Relaxed structures from a DFT study of H on O's site in TeO2 (P41212)

They can include metastable forms and reference structures, such as a clean host or a free molecule. Learned potentials proposed many of the starting structures, and made any amorphous part.

A periodic cell (HO31Te16, charge +1), relaxed in r2SCAN:
48
Lattice="-9.6885 0 0 0 -9.6885 0 -4.8443 -4.8443 7.7035" pbc="T T T"
Te -4.695 -9.545 0.01
Te -9.555 -4.681 0.008
Te -4.682 -4.679 0
O -7.994 -6.1 0.549
O -3.09 -5.996 0.495
O -7.969 -1.11 0.548
O -3.084 -1.139 0.504
H -9.027 -8.536 1.064
O -4.175 -8.392 1.415
O -8.992 -3.578 1.426
O -4.123 -3.568 1.414
Te -2.577 -7.109 1.926
Te -7.409 -2.256 1.94
Te -2.544 -2.26 1.92
Te -7.243 -6.982 2.024
O -10.901 -10.311 2.401
O -6.105 -10.345 2.449
O -10.978 -5.497 2.449
O -6.104 -5.467 2.449
O -3.66 -11.419 3.341
O -8.555 -6.635 3.308
O -3.716 -6.585 3.336
O -8.522 -11.443 3.375
Te -9.835 -9.838 3.884
Te -4.969 -9.832 3.859
Te -9.862 -4.968 3.865
Te -4.92 -4.953 3.918
O -11.434 -8.557 4.383
O -6.581 -8.499 4.35
O -11.452 -3.7 4.369
O -6.557 -3.705 4.389
O -10.376 -10.976 5.277
O -5.504 -10.951 5.275
O -10.353 -6.121 5.266
O -5.491 -6.111 5.262
Te -11.996 -12.273 5.79
Te -7.116 -12.254 5.785
Te -11.955 -7.421 5.792
Te -7.14 -7.421 5.783
O -13.337 -4.241 6.171
O -13.236 -9.015 6.323
O -8.414 -9.006 6.264
O -8.435 -4.136 6.293
O -10.909 -12.839 7.213
O -5.991 -12.806 7.208
O -6.007 -7.957 7.197
O -10.819 -7.934 7.208
Te -14.457 -14.465 7.615

A periodic cell (HO31Te16, charge -1), relaxed in r2SCAN:
48
Lattice="-9.6885 0 0 0 -9.6885 0 -4.8443 -4.8443 7.7035" pbc="T T T"
Te -9.546 -4.746 0.017
Te -4.67 -4.681 0.021
O -7.895 -1.253 0.424
O -3.01 -5.934 0.496
O -3.09 -1.085 0.531
O -8.113 -6.129 0.608
O -4.176 -8.323 1.337
O -8.982 -3.602 1.417
O -4.098 -3.539 1.407
Te -2.51 -7.144 1.853
Te -7.4 -2.318 1.881
Te -2.518 -2.198 1.925
Te -7.545 -7.171 2.096
H -9.045 -7.961 2.284
O -5.991 -5.486 2.296
O -10.922 -10.28 2.439
O -6.103 -10.32 2.389
O -10.718 -5.668 2.428
O -8.51 -11.437 3.288
O -3.667 -11.345 3.32
O -3.553 -6.554 3.285
O -8.182 -6.204 3.64
Te -5.031 -9.776 3.823
Te -4.944 -5.009 3.774
Te -9.821 -9.854 3.919
Te -9.802 -4.933 3.907
O -11.546 -3.682 4.233
O -6.726 -8.584 4.347
O -11.388 -8.551 4.424
O -6.566 -3.733 4.379
O -5.458 -6.317 5.027
O -10.383 -11.047 5.236
O -5.514 -10.948 5.207
O -10.384 -6.059 5.305
Te -12.093 -12.361 5.729
Te -7.119 -12.25 5.734
Te -11.983 -7.433 5.822
Te -7.071 -7.353 5.761
O -13.339 -4.268 6.037
O -13.187 -9.079 6.35
O -8.469 -8.95 6.272
O -8.434 -4.146 6.272
O -10.942 -12.937 7.103
O -5.964 -8.012 7.131
O -5.999 -12.704 7.178
O -10.843 -7.933 7.24
Te -9.56 -14.377 7.687
Te -14.354 -14.348 7.67

A periodic cell (HO31Te16, atomic moments summing to 0.7 μB), relaxed in r2SCAN:
48
Lattice="-9.6885 0 0 0 -9.6885 0 -4.8443 -4.8443 7.7035" pbc="T T T"
Te -4.704 -9.542 0.003
Te -9.532 -4.716 0.013
Te -4.692 -4.68 0.023
O -8.028 -6.086 0.543
O -3.093 -5.988 0.509
O -3.059 -1.097 0.503
O -7.98 -1.141 0.55
H -8.853 -8.48 1.174
O -4.188 -8.392 1.409
O -9.004 -3.582 1.429
O -4.087 -3.531 1.393
Te -2.577 -7.126 1.921
Te -7.427 -2.283 1.94
Te -2.526 -2.23 1.906
Te -7.365 -7.154 1.975
O -6.112 -10.35 2.442
O -10.883 -10.279 2.42
O -10.885 -5.577 2.439
O -6.091 -5.38 2.393
O -3.648 -11.389 3.319
O -3.68 -6.564 3.325
O -8.537 -11.452 3.373
O -8.462 -6.568 3.417
Te -4.978 -4.941 3.84
Te -9.82 -9.839 3.922
Te -4.99 -9.814 3.851
Te -9.813 -4.994 3.872
O -6.637 -8.563 4.344
O -11.418 -8.537 4.4
O -11.466 -3.716 4.353
O -6.598 -3.679 4.395
O -5.548 -6.156 5.165
O -10.391 -10.99 5.279
O -5.486 -10.958 5.261
O -10.345 -6.11 5.291
Te -12.03 -12.318 5.779
Te -7.126 -12.227 5.791
Te -11.961 -7.412 5.807
Te -7.129 -7.402 5.754
O -13.325 -4.232 6.211
O -13.223 -9.02 6.326
O -8.457 -9.018 6.265
O -8.449 -4.109 6.293
O -10.932 -12.867 7.213
O -6.001 -12.779 7.216
O -6.007 -7.978 7.156
O -10.841 -7.92 7.234
Te -14.461 -14.442 7.654

A periodic cell (HO31Te16, charge -1), relaxed in r2SCAN:
48
Lattice="-9.6885 0 0 0 -9.6885 0 -4.8443 -4.8443 7.7035" pbc="T T T"
Te -4.71 -9.541 0.009
Te -9.546 -4.744 0.04
Te -4.673 -4.7 0.04
O -7.877 -1.266 0.444
O -3.005 -5.949 0.519
O -8.072 -6.098 0.609
O -3.094 -1.103 0.557
O -4.169 -8.333 1.364
O -8.987 -3.599 1.438
O -4.101 -3.559 1.43
Te -2.509 -7.153 1.88
Te -7.394 -2.328 1.91
Te -2.523 -2.216 1.951
Te -7.583 -7.168 2.106
H -9.139 -7.841 2.273
O -5.988 -5.528 2.322
O -6.103 -10.337 2.419
O -10.93 -10.292 2.465
O -10.719 -5.665 2.454
O -8.51 -11.444 3.311
O -3.673 -11.36 3.344
O -3.55 -6.571 3.316
O -8.174 -6.187 3.665
Te -4.946 -5.033 3.796
Te -9.822 -9.856 3.938
Te -5.032 -9.785 3.851
Te -9.799 -4.932 3.933
O -11.55 -3.682 4.254
O -11.388 -8.559 4.448
O -6.723 -8.593 4.373
O -6.555 -3.737 4.404
O -5.455 -6.326 5.067
O -5.508 -10.95 5.243
O -10.372 -11.043 5.261
O -10.377 -6.064 5.329
Te -12.09 -12.368 5.753
Te -7.108 -12.265 5.768
Te -11.983 -7.439 5.847
Te -7.075 -7.364 5.785
O -13.326 -4.275 6.067
O -8.472 -8.966 6.291
O -8.417 -4.162 6.304
O -13.206 -9.067 6.359
O -10.926 -12.941 7.117
O -5.98 -12.717 7.209
O -5.976 -8.02 7.163
O -10.843 -7.956 7.259
Te -14.338 -14.362 7.699

A periodic cell (HO31Te16, charge -1), relaxed in r2SCAN:
48
Lattice="-9.6885 0 0 0 -9.6885 0 -4.8443 -4.8443 7.7035" pbc="T T T"
Te -4.727 -9.555 0
Te -9.528 -4.785 0.03
Te -4.683 -4.681 0.032
O -3.034 -5.954 0.489
O -7.951 -1.238 0.458
O -3.079 -1.082 0.541
O -8.162 -6.237 0.64
O -4.19 -8.349 1.354
O -8.97 -3.647 1.432
O -4.07 -3.535 1.396
Te -2.535 -7.147 1.865
Te -7.426 -2.315 1.89
Te -2.518 -2.204 1.936
Te -7.424 -7.196 2.115
H -8.742 -8.271 2.193
O -6.018 -5.335 2.305
O -6.12 -10.315 2.409
O -10.757 -5.671 2.433
O -10.946 -10.284 2.472
O -8.545 -11.456 3.305
O -3.69 -11.374 3.322
O -3.599 -6.535 3.269
O -8.249 -6.341 3.624
Te -5.032 -9.794 3.841
Te -4.961 -4.961 3.793
Te -9.828 -9.868 3.945
Te -9.809 -4.972 3.905
O -11.528 -3.713 4.285
O -6.724 -8.607 4.363
O -11.398 -8.549 4.437
O -6.603 -3.734 4.403
O -5.496 -6.316 4.988
O -5.521 -10.968 5.224
O -10.387 -11.047 5.274
O -10.396 -6.083 5.312
Te -7.162 -12.24 5.745
Te -12.108 -12.383 5.765
Te -11.993 -7.446 5.842
Te -7.068 -7.37 5.773
O -13.379 -4.259 6.075
O -8.482 -8.955 6.278
O -8.48 -4.135 6.276
O -13.15 -9.126 6.38
O -5.94 -8.048 7.118
O -10.982 -12.958 7.165
O -6.056 -12.715 7.191
O -10.849 -7.914 7.266
Te -14.461 -14.381 7.662

A periodic cell (HO63Te32, charge +1), relaxed in r2SCAN:
96
Lattice="0 9.6885 -7.7035 9.6885 0 -7.7035 -9.6885 0 -7.7035" pbc="T T T"
O -1.224 9.042 -20.725
O 1.159 7.94 -19.753
Te -0.146 9.535 -19.256
O -1.771 5.99 -18.746
O -0.673 8.408 -17.855
O 4.153 8.449 -17.835
Te -2.294 7.117 -17.335
Te 2.568 7.128 -17.331
O -3.608 5.518 -16.842
O 1.297 5.503 -16.808
O -1.162 6.573 -15.924
O 3.712 6.601 -15.925
Te -4.716 4.989 -15.397
Te 0.132 5.009 -15.416
O 1.709 3.594 -14.862
O -3.107 3.691 -14.897
O -3.094 8.54 -14.893
O 1.757 8.545 -14.905
O 6.592 8.522 -14.909
O -7.954 8.579 -14.867
H 0.634 1.129 -14.319
O -4.169 6.118 -13.998
O 0.69 6.106 -13.995
O 5.53 6.106 -13.982
Te -2.586 2.567 -13.476
Te -7.42 7.418 -13.479
Te -2.563 7.418 -13.479
Te 2.292 7.428 -13.487
Te 7.127 7.407 -13.492
Te 2.439 2.697 -13.391
O -6.125 4.177 -12.963
O -1.279 4.172 -12.967
O -6.121 9.024 -12.959
O -1.269 9.021 -12.985
O 3.59 9.013 -12.972
O 3.582 4.195 -12.941
O -3.704 3.085 -12.055
O 1.133 3.056 -12.102
O 5.969 3.114 -12.074
O -3.687 7.948 -12.059
O 1.164 7.951 -12.073
O 6.032 7.956 -12.063
Te -4.977 9.543 -11.556
Te -0.135 9.554 -11.574
Te 4.706 9.555 -11.552
Te -5.002 4.7 -11.544
Te -0.18 4.724 -11.544
Te 4.761 4.728 -11.476
O -6.58 1.16 -11.053
O 3.119 1.214 -11.056
O -1.751 5.993 -11.055
O -1.732 1.136 -11.034
O -6.583 6.014 -11.05
O 3.131 5.988 -11.044
O -0.683 8.409 -10.179
O 4.174 8.413 -10.15
O -5.552 3.583 -10.125
O -0.677 3.569 -10.144
O 4.198 3.595 -10.112
O 9.011 3.58 -10.132
Te -7.133 2.265 -9.633
Te -2.28 2.27 -9.627
Te 2.55 2.271 -9.599
Te 7.412 2.273 -9.624
Te -2.283 7.131 -9.643
Te 2.573 7.121 -9.64
O -3.586 0.68 -9.116
O 1.262 0.689 -9.139
O 6.124 0.675 -9.108
O -3.565 5.514 -9.13
O 1.271 5.521 -9.128
O -6.027 1.723 -8.207
O -1.155 1.747 -8.208
O 3.68 1.736 -8.199
O 8.555 1.733 -8.213
O -1.152 6.603 -8.235
O 3.682 6.602 -8.21
Te -9.595 0.056 -7.811
Te -4.702 0.137 -7.7
Te 4.994 0.139 -7.7
Te 0.142 0.15 -7.706
Te -4.687 5.002 -7.715
Te 0.149 4.995 -7.709
O -3.097 3.689 -7.202
O 1.741 3.697 -7.189
O -4.201 1.287 -6.288
O 0.674 1.274 -6.298
O 5.525 1.266 -6.285
O 0.668 6.13 -6.298
Te -2.574 2.574 -5.778
Te 2.276 2.575 -5.771
O -1.283 4.166 -5.261
O 1.145 3.103 -4.358
Te -0.149 4.695 -3.852
O -1.748 1.159 -3.339
O 1.246 0.601 -1.495

A periodic cell (HO63Te32, atomic moments summing to 0.7 μB), relaxed in r2SCAN:
96
Lattice="0 9.6885 -7.7035 9.6885 0 -7.7035 -9.6885 0 -7.7035" pbc="T T T"
O -1.215 9.067 -20.702
O 1.156 7.939 -19.746
Te 4.693 9.545 -19.257
Te -0.131 9.55 -19.235
O -1.75 5.987 -18.738
O -0.671 8.416 -17.845
O 4.162 8.419 -17.844
Te -2.286 7.108 -17.322
Te 2.56 7.115 -17.318
O -3.584 5.525 -16.802
O 1.287 5.498 -16.801
O -1.15 6.585 -15.916
O 3.691 6.597 -15.902
Te -4.715 4.995 -15.392
Te 0.154 4.966 -15.394
Te 4.984 4.987 -15.387
O 1.701 3.623 -14.885
O -3.107 3.698 -14.882
O -3.104 8.519 -14.91
O 1.743 8.525 -14.901
O -7.969 8.562 -14.864
O 6.597 8.563 -14.901
H 0.774 1.191 -14.262
O -4.181 6.114 -13.978
O 0.69 6.095 -13.986
O 5.565 6.136 -14.006
Te -2.588 2.554 -13.481
Te -7.428 7.413 -13.476
Te -2.566 7.41 -13.484
Te 2.284 7.403 -13.485
Te 7.137 7.434 -13.496
Te 2.303 2.522 -13.446
O -1.221 4.111 -12.97
O -6.119 4.162 -12.958
O 3.602 4.302 -13
O -6.121 9.019 -12.97
O -1.283 9.021 -13.005
O 3.584 9.008 -12.973
O -3.686 3.086 -12.052
O 5.988 3.118 -12.078
O -3.69 7.95 -12.07
O 1.153 7.944 -12.08
O 6.033 7.977 -12.073
O 1.211 3.125 -12.001
Te 4.706 4.746 -11.555
Te -0.156 9.53 -11.578
Te 4.693 9.55 -11.552
Te -5.009 4.68 -11.524
Te -0.137 4.69 -11.542
O 3.078 1.152 -11.055
O -1.79 5.949 -11.057
O -1.73 1.145 -11.023
O -6.596 5.99 -11.029
O 3.09 6.019 -11.027
O 4.144 3.579 -10.176
O -0.71 8.361 -10.217
O -5.557 3.54 -10.129
O -0.662 3.568 -10.121
O 9.011 3.565 -10.138
O 4.18 8.414 -10.139
Te -2.308 7.09 -9.651
Te -7.177 2.231 -9.621
Te -2.28 2.28 -9.618
Te 2.561 2.296 -9.646
Te 7.398 2.282 -9.632
Te 2.558 7.139 -9.616
O -3.6 0.693 -9.115
O 1.251 0.673 -9.131
O 6.105 0.684 -9.119
O -3.604 5.498 -9.125
O 1.265 5.532 -9.108
O -6.075 1.685 -8.194
O -1.172 1.741 -8.196
O 3.688 1.749 -8.232
O 8.521 1.751 -8.203
O -1.183 6.565 -8.23
O 3.678 6.605 -8.195
Te -9.632 0.075 -7.775
Te -4.707 0.128 -7.7
Te 0.142 0.139 -7.707
Te 4.973 0.152 -7.711
Te 0.137 4.989 -7.701
O -3.101 3.687 -7.201
O 1.744 3.697 -7.184
O -4.174 1.265 -6.297
O 0.679 1.264 -6.294
O 5.497 1.281 -6.293
O 0.658 6.126 -6.289
Te -2.575 2.568 -5.778
Te 2.273 2.564 -5.776
O -1.269 4.171 -5.271
O 1.146 3.088 -4.36
Te -0.15 4.692 -3.849
O -1.761 1.149 -3.333
O 3.07 1.129 -3.341
O 1.202 0.605 -1.499

A periodic cell (HO31Te16, charge -1), relaxed in r2SCAN:
48
Lattice="-9.6885 0 0 0 -9.6885 0 -4.8443 -4.8443 7.7035" pbc="T T T"
Te -9.56 -4.758 0.02
Te -4.694 -4.678 0.028
O -7.939 -1.246 0.44
O -3.043 -5.946 0.493
O -3.11 -1.085 0.533
O -8.16 -6.178 0.625
O -4.205 -8.335 1.353
O -8.994 -3.623 1.423
O -4.104 -3.538 1.408
Te -2.542 -7.142 1.864
Te -7.433 -2.313 1.89
Te -2.54 -2.195 1.932
Te -7.517 -7.178 2.113
H -8.939 -8.095 2.271
O -6.031 -5.421 2.304
O -6.147 -10.31 2.406
O -10.76 -5.666 2.434
O -10.961 -10.272 2.458
O -8.559 -11.447 3.293
O -3.707 -11.354 3.317
O -3.598 -6.541 3.281
O -8.236 -6.249 3.64
Te -5.057 -9.779 3.832
Te -4.975 -4.982 3.783
Te -9.844 -9.85 3.931
Te -9.829 -4.94 3.908
O -11.56 -3.68 4.252
O -6.742 -8.581 4.358
O -11.408 -8.532 4.425
O -6.603 -3.723 4.389
O -5.495 -6.304 5.017
O -5.54 -10.946 5.22
O -10.415 -11.031 5.258
O -10.414 -6.052 5.316
Te -12.123 -12.365 5.747
Te -7.156 -12.242 5.745
Te -12.005 -7.432 5.834
Te -7.09 -7.352 5.773
O -13.374 -4.266 6.049
O -8.489 -8.949 6.28
O -8.472 -4.135 6.279
O -13.192 -9.094 6.361
O -10.979 -12.94 7.129
O -5.974 -8.019 7.132
O -6.038 -12.705 7.185
O -10.861 -7.923 7.251
Te -14.419 -14.36 7.663
Te -9.586 -14.381 7.696

A periodic cell (HO31Te16, charge -1), relaxed in r2SCAN:
48
Lattice="-9.6885 0 0 0 -9.6885 0 -4.8443 -4.8443 7.7035" pbc="T T T"
O -7.829 -1.287 0.404
O -2.995 -5.976 0.503
O -3.075 -1.158 0.505
O -8.034 -6.1 0.552
O -4.112 -8.377 1.346
O -8.948 -3.612 1.385
O -4.106 -3.597 1.401
Te -2.465 -7.177 1.852
Te -7.351 -2.356 1.867
Te -2.51 -2.26 1.911
Te -7.645 -7.226 2.04
H -9.264 -7.721 2.215
O -5.928 -5.678 2.283
O -6.07 -10.369 2.379
O -10.897 -10.34 2.417
O -10.714 -5.638 2.415
O -8.47 -11.476 3.269
O -3.645 -11.384 3.302
O -3.492 -6.619 3.316
O -8.15 -6.175 3.591
Te -5.003 -9.814 3.813
Te -4.92 -5.111 3.754
Te -9.786 -9.894 3.882
Te -9.779 -4.934 3.9
O -11.534 -3.702 4.229
O -11.351 -8.593 4.401
O -6.693 -8.639 4.353
O -6.526 -3.779 4.362
O -5.422 -6.365 5.065
O -10.327 -11.071 5.213
O -5.471 -10.99 5.201
O -10.347 -6.091 5.281
Te -12.059 -12.382 5.731
Te -7.062 -12.307 5.732
Te -11.949 -7.465 5.79
Te -7.056 -7.404 5.751
O -13.276 -4.294 6.052
O -13.207 -9.08 6.299
O -8.437 -9.002 6.264
O -8.377 -4.2 6.274
O -10.875 -12.945 7.082
O -5.939 -12.747 7.179
O -10.823 -7.995 7.209
O -5.968 -8.028 7.153
Te -14.281 -14.391 7.682
Te -9.514 -14.411 7.685
Te -14.371 -9.6 7.697
Te -9.498 -9.582 7.703

A periodic cell (HO63Te32, charge -1), relaxed in r2SCAN:
96
Lattice="0 9.6885 -7.7035 9.6885 0 -7.7035 -9.6885 0 -7.7035" pbc="T T T"
O -1.273 9.043 -20.69
O 1.146 7.927 -19.825
Te -0.141 9.514 -19.262
Te 4.65 9.557 -19.276
O -1.745 5.977 -18.758
O -0.665 8.392 -17.866
O 4.132 8.413 -17.87
Te -2.304 7.099 -17.347
Te 2.534 7.096 -17.331
O -3.545 5.497 -16.817
O 1.25 5.49 -16.808
O -1.117 1.806 -15.904
O -1.164 6.629 -15.931
O 3.646 6.589 -15.901
Te -4.691 4.987 -15.408
Te 0.104 4.983 -15.396
Te 4.945 4.951 -15.374
O -7.855 8.411 -14.995
O -3.062 3.727 -14.861
O 1.619 3.666 -14.866
O -3.097 8.521 -14.934
O 1.762 8.535 -14.941
O 6.564 8.534 -14.894
O -4.197 6.134 -14.007
O 0.667 6.139 -14.016
O 5.529 6.109 -13.999
Te -2.547 2.557 -13.485
Te -7.401 7.361 -13.518
Te -2.565 7.434 -13.493
Te 2.298 7.39 -13.539
Te 7.127 7.409 -13.504
Te 1.943 2.532 -13.372
H 0.308 2.057 -13.261
O 3.704 4.116 -13.091
O -6.083 4.136 -12.97
O -6.145 9.008 -12.991
O -1.274 9.02 -13.048
O 3.63 8.991 -13.026
O -1.129 4.097 -12.948
O -3.632 3.105 -12.051
O 6.048 3.061 -12.055
O 6.023 7.925 -12.068
O -3.696 7.999 -12.092
O 1.206 7.957 -12.124
O 1.445 3.56 -11.81
Te 4.704 4.664 -11.63
Te -0.154 9.492 -11.583
Te 4.712 9.537 -11.586
Te -4.993 4.679 -11.524
Te -0.168 4.802 -11.481
O 3.02 1.158 -11.062
O -1.963 5.91 -11.063
O 3.12 5.993 -11.082
O -1.698 1.159 -11.022
O -6.612 5.96 -11.03
O -0.709 8.216 -10.338
O 4.171 3.54 -10.189
O 9.025 3.551 -10.174
O 4.157 8.433 -10.165
O -5.527 3.535 -10.143
O -0.682 3.602 -10.107
Te -7.182 2.176 -9.672
Te 2.565 7.099 -9.663
Te -2.282 2.287 -9.629
Te 2.576 2.333 -9.648
Te 7.432 2.26 -9.626
Te -2.34 7.095 -9.649
O 1.224 0.694 -9.15
O -3.588 0.678 -9.135
O 6.122 0.672 -9.113
O -3.658 5.513 -9.103
O 1.277 5.492 -9.122
O -6.056 1.648 -8.26
O -1.199 6.497 -8.27
O 3.712 6.554 -8.265
O 3.695 1.741 -8.241
O -1.185 1.755 -8.192
Te -4.717 0.127 -7.728
Te 0.142 0.144 -7.721
Te -9.427 0.175 -7.73
Te 4.983 0.155 -7.71
Te 0.134 4.961 -7.716
O -3.116 3.677 -7.195
O 1.767 3.699 -7.183
O -4.18 1.259 -6.316
O 0.686 1.267 -6.311
O 5.526 1.296 -6.304
O 0.655 6.102 -6.308
Te -2.57 2.531 -5.8
Te 2.3 2.554 -5.788
O -1.249 4.143 -5.297
O 1.172 3.083 -4.372
Te -0.141 4.684 -3.875
O 3.119 1.162 -3.439
O -1.734 1.093 -3.308
O 1.256 0.551 -1.674

A periodic cell (HO31Te16, charge +1), relaxed in HSE06:
48
Lattice="-9.6885 0 0 0 -9.6885 0 -4.8443 -4.8443 7.7035" pbc="T T T"
Te -4.68 -9.53 0.008
Te -9.537 -4.668 0.008
O -3.099 -5.993 0.496
O -3.096 -1.136 0.509
O -8.001 -6.097 0.554
O -7.983 -1.105 0.555
H -9.05 -8.544 1.073
O -4.167 -8.389 1.408
O -8.982 -3.577 1.421
O -4.111 -3.564 1.407
Te -2.593 -7.094 1.922
Te -7.431 -2.238 1.941
Te -2.56 -2.245 1.918
Te -7.255 -6.959 2.022
O -10.907 -10.325 2.409
O -6.104 -10.362 2.452
O -10.972 -5.516 2.453
O -6.099 -5.474 2.458
O -3.66 -11.411 3.338
O -8.548 -6.623 3.309
O -3.717 -6.567 3.325
O -8.526 -11.431 3.374
Te -9.855 -9.856 3.885
Te -4.983 -9.85 3.858
Te -9.876 -4.98 3.868
Te -4.926 -4.958 3.923
O -6.571 -8.503 4.35
O -11.422 -8.555 4.385
O -11.44 -3.701 4.374
O -6.544 -3.704 4.393
O -10.393 -10.976 5.276
O -5.513 -10.952 5.272
O -10.364 -6.121 5.262
O -5.5 -6.111 5.252
Te -11.978 -12.287 5.793
Te -7.099 -12.271 5.787
Te -11.939 -7.435 5.792
Te -7.125 -7.441 5.78
O -13.338 -4.227 6.185
O -13.233 -9.004 6.326
O -8.411 -8.995 6.263
O -8.432 -4.124 6.296
O -10.906 -12.849 7.21
O -5.992 -12.822 7.209
O -6.002 -7.973 7.187
O -10.817 -7.946 7.203
Te -14.449 -14.465 7.606
Te -9.506 -9.506 7.7

A periodic cell (HO31Te16, net moment 1 μB), relaxed in HSE06:
48
Lattice="-9.6885 0 0 0 -9.6885 0 -4.8443 -4.8443 7.7035" pbc="T T T"
Te -4.687 -9.526 0.006
Te -9.516 -4.699 0.012
Te -4.676 -4.665 0.019
O -8.025 -6.072 0.534
O -3.1 -5.985 0.512
O -3.073 -1.101 0.511
O -7.989 -1.136 0.556
H -8.887 -8.49 1.186
O -4.173 -8.392 1.406
O -8.99 -3.579 1.421
O -4.08 -3.533 1.389
Te -2.592 -7.108 1.921
Te -7.44 -2.267 1.941
Te -2.546 -2.224 1.912
Te -7.386 -7.135 1.968
O -6.106 -10.364 2.445
O -10.894 -10.3 2.421
O -10.888 -5.582 2.439
O -6.086 -5.379 2.391
O -3.654 -11.381 3.32
O -3.679 -6.55 3.323
O -8.531 -11.438 3.37
O -8.461 -6.559 3.415
Te -4.999 -4.961 3.842
Te -9.837 -9.855 3.905
Te -5.007 -9.829 3.856
Te -9.824 -5.014 3.867
O -6.625 -8.567 4.351
O -11.405 -8.539 4.403
O -11.449 -3.722 4.357
O -6.586 -3.679 4.404
O -5.559 -6.157 5.167
O -10.401 -10.987 5.269
O -5.497 -10.959 5.263
O -10.353 -6.111 5.287
Te -12.012 -12.336 5.777
Te -7.108 -12.243 5.795
Te -11.945 -7.424 5.805
Te -7.108 -7.424 5.755
O -13.324 -4.22 6.216
O -13.223 -9.004 6.327
O -8.457 -9.004 6.268
O -8.447 -4.097 6.299
O -10.925 -12.872 7.207
O -6.001 -12.789 7.217
O -6.002 -7.984 7.158
O -10.842 -7.93 7.231
Te -14.452 -14.438 7.645

A periodic cell (HO31Te16, charge -1), relaxed in HSE06:
48
Lattice="-9.6885 0 0 0 -9.6885 0 -4.8443 -4.8443 7.7035" pbc="T T T"
Te -9.533 -4.73 0.016
Te -4.65 -4.666 0.022
O -7.906 -1.258 0.427
O -3.022 -5.939 0.503
O -3.093 -1.087 0.533
O -8.112 -6.121 0.599
O -4.161 -8.331 1.339
O -8.975 -3.604 1.413
O -4.086 -3.533 1.401
Te -2.524 -7.13 1.857
Te -7.417 -2.31 1.876
Te -2.54 -2.188 1.929
Te -7.576 -7.148 2.091
H -9.098 -7.914 2.255
O -5.975 -5.491 2.295
O -6.107 -10.337 2.394
O -10.723 -5.672 2.433
O -10.931 -10.299 2.451
O -8.517 -11.43 3.279
O -3.673 -11.341 3.319
O -3.55 -6.547 3.288
O -8.191 -6.196 3.625
Te -5.048 -9.798 3.824
Te -4.956 -5.019 3.768
Te -9.836 -9.872 3.919
Te -9.815 -4.948 3.905
O -11.533 -3.682 4.243
O -6.708 -8.584 4.345
O -11.375 -8.55 4.428
O -6.554 -3.735 4.383
O -5.471 -6.304 5.029
O -10.385 -11.037 5.241
O -5.526 -10.951 5.209
O -10.391 -6.063 5.297
Te -12.078 -12.382 5.734
Te -7.101 -12.275 5.742
Te -11.963 -7.447 5.825
Te -7.055 -7.366 5.751
O -13.325 -4.255 6.054
O -13.193 -9.064 6.349
O -8.456 -8.945 6.28
O -8.432 -4.137 6.28
O -10.934 -12.943 7.106
O -5.957 -8.012 7.122
O -5.999 -12.725 7.179
O -10.839 -7.95 7.235
Te -9.542 -14.367 7.688
Te -14.334 -14.338 7.674

A periodic cell (HO31Te16, charge +1), relaxed in DD-RSH-CAM:
48
Lattice="-9.6885 0 0 0 -9.6885 0 -4.8443 -4.8443 7.7035" pbc="T T T"
Te -4.657 -9.506 0.009
Te -9.512 -4.642 0.004
O -3.108 -5.964 0.526
O -3.108 -1.106 0.542
O -7.993 -6.051 0.581
O -7.999 -1.079 0.584
H -9.072 -8.533 1.089
O -4.159 -8.36 1.378
O -8.974 -3.548 1.392
O -4.101 -3.536 1.375
Te -2.615 -7.072 1.92
Te -7.456 -2.215 1.941
Te -2.587 -2.223 1.921
Te -7.268 -6.918 2.027
O -10.944 -10.349 2.444
O -6.133 -10.375 2.479
O -10.991 -5.536 2.48
O -6.112 -5.47 2.486
O -8.552 -11.423 3.347
O -3.693 -11.403 3.313
O -8.549 -6.592 3.296
O -3.742 -6.549 3.293
Te -9.881 -9.885 3.882
Te -5.009 -9.875 3.857
Te -9.9 -5.001 3.87
Te -4.943 -4.976 3.919
O -11.409 -8.581 4.41
O -6.559 -8.526 4.375
O -11.432 -3.732 4.397
O -6.53 -3.73 4.419
O -10.416 -11.008 5.245
O -5.529 -10.978 5.243
O -10.377 -6.147 5.233
O -5.508 -6.127 5.223
Te -11.959 -12.316 5.788
Te -7.078 -12.296 5.785
Te -11.913 -7.46 5.789
Te -7.099 -7.466 5.782
O -13.317 -4.23 6.208
O -13.206 -8.992 6.349
O -8.379 -8.985 6.293
O -8.407 -4.114 6.323
O -10.884 -12.862 7.18
O -5.97 -12.84 7.175
O -10.785 -7.961 7.168
O -5.966 -7.983 7.157
Te -14.428 -14.453 7.6
Te -9.481 -9.484 7.698

A periodic cell (HO31Te16, net moment 1 μB), relaxed in DD-RSH-CAM:
48
Lattice="-9.6885 0 0 0 -9.6885 0 -4.8443 -4.8443 7.7035" pbc="T T T"
Te -4.662 -9.504 0.009
Te -9.49 -4.671 0.006
Te -4.654 -4.646 0.014
O -3.104 -5.955 0.543
O -3.09 -1.079 0.548
O -8.007 -6.009 0.556
O -8.002 -1.113 0.583
H -8.916 -8.478 1.19
O -4.16 -8.363 1.378
O -8.984 -3.55 1.389
O -4.08 -3.511 1.359
Te -2.61 -7.085 1.92
Te -7.461 -2.247 1.937
Te -2.583 -2.212 1.92
Te -7.405 -7.09 1.962
O -6.097 -5.382 2.42
O -6.134 -10.378 2.47
O -10.941 -10.337 2.457
O -10.912 -5.591 2.469
O -8.553 -11.43 3.34
O -3.693 -11.382 3.3
O -3.7 -6.534 3.296
O -8.476 -6.533 3.391
Te -5.01 -4.977 3.847
Te -9.866 -9.887 3.893
Te -5.034 -9.854 3.854
Te -9.844 -5.033 3.87
O -11.391 -8.568 4.424
O -6.612 -8.589 4.38
O -11.439 -3.752 4.389
O -6.573 -3.707 4.431
O -5.572 -6.18 5.137
O -10.415 -11.014 5.237
O -5.517 -10.984 5.234
O -10.362 -6.14 5.255
Te -11.987 -12.358 5.78
Te -7.089 -12.266 5.792
Te -11.915 -7.45 5.798
Te -7.088 -7.445 5.756
O -13.202 -8.987 6.346
O -8.424 -8.995 6.299
O -13.296 -4.211 6.258
O -8.416 -4.093 6.33
O -5.967 -7.989 7.123
O -10.889 -12.876 7.177
O -5.98 -12.806 7.181
O -10.813 -7.947 7.195
Te -14.433 -14.426 7.647
